Crystal record: SrNiSi2 (R3m)

The starting structure is a calculated one from the Alexandria database (agm003165713).

How was it computed?
r2SCAN: meta-GGA DFT (our DFT code), gave the structure
HSE06: hybrid DFT (our DFT code), relaxed for itself

Computing times, on virtual CPUs of a shared AMD EPYC server
Method | k-points | One run
r2SCAN (our DFT code) | 12×12×12 | 56 s on 1 CPU
r2SCAN+rVV10 (our DFT code) | 12×12×12 | 31 s on 1 CPU
mBEEF (VASP) | 12×12×12 | not given
HSE06 (our DFT code) | 10×10×10 | 53 s on 6 CPUs
One run is the wall time to compute the 4-atom cell from scratch, at fixed geometry with those k-points, plus any analysis of its bands, orbitals and charges, which differs between methods.

The properties listed below are for a state with no moment on Ni. The plasma energy is the unscreened one, from the bands' slopes on the Fermi surface, which was sampled on a fine grid of its own, and not on the k-mesh. It is not the plasmon's energy, which is shifted by transitions between bands. Among metals that have been measured, Drude fits to optical data mostly come within 10% of such values for simple and noble metals. They are up to about 40% lower for transition metals and their compounds, and lower still for strongly correlated ones. The mean over directions is a root mean square, and can be far from the value in any one direction: here the values in the basal plane and along c differ by a factor of up to 1.7. The resistivity is only the part that phonons cause in a perfect, ordered crystal, by the Boltzmann equation with harmonic phonons and no thermal expansion. In tests, half of 74 compounds measured 1.1 to 2 times r2SCAN's value, or 1.2 to 2.1 times PBEsol's, in part from their defects. A quarter measured more, carbides often several times as much, and a few about a third less than was computed. The mean over directions is the inverse of the mean conductivity, and is near a polycrystal's value. HSE06 tends to make a metal's bands too wide and its moments too large, so a GGA is often nearer to measurement.

Where are the atoms?
The crystal is trigonal (R3m). Its primitive cell in extended XYZ format, in Å:
4
Lattice="3.9122 0 0 -1.9561 -3.388 0 0 2.2587 -5.8199" pbc="T T T"
Si 1.956 1.129 -3.54
Si 1.956 -1.129 -2.299
Ni 0 0 -3.163
Sr 0 0 -0.002

What does the calculation predict?
Method | Formation energy (eV/atom) | Volume per atom (Å³) | Resistivity from phonons at 300 K (mean over directions), in μΩ cm | Drude plasma energy (mean over directions), in eV
r2SCAN | −0.513 | 19.29 | 23.5 | 3.58
HSE06 | −0.498 | 19.25 | n/a | n/a

It has no band gap in r2SCAN. It has none in HSE06 either.

What is known of its stability?
At 0 K, r2SCAN finds no imaginary vibration in a supercell of 256 atoms.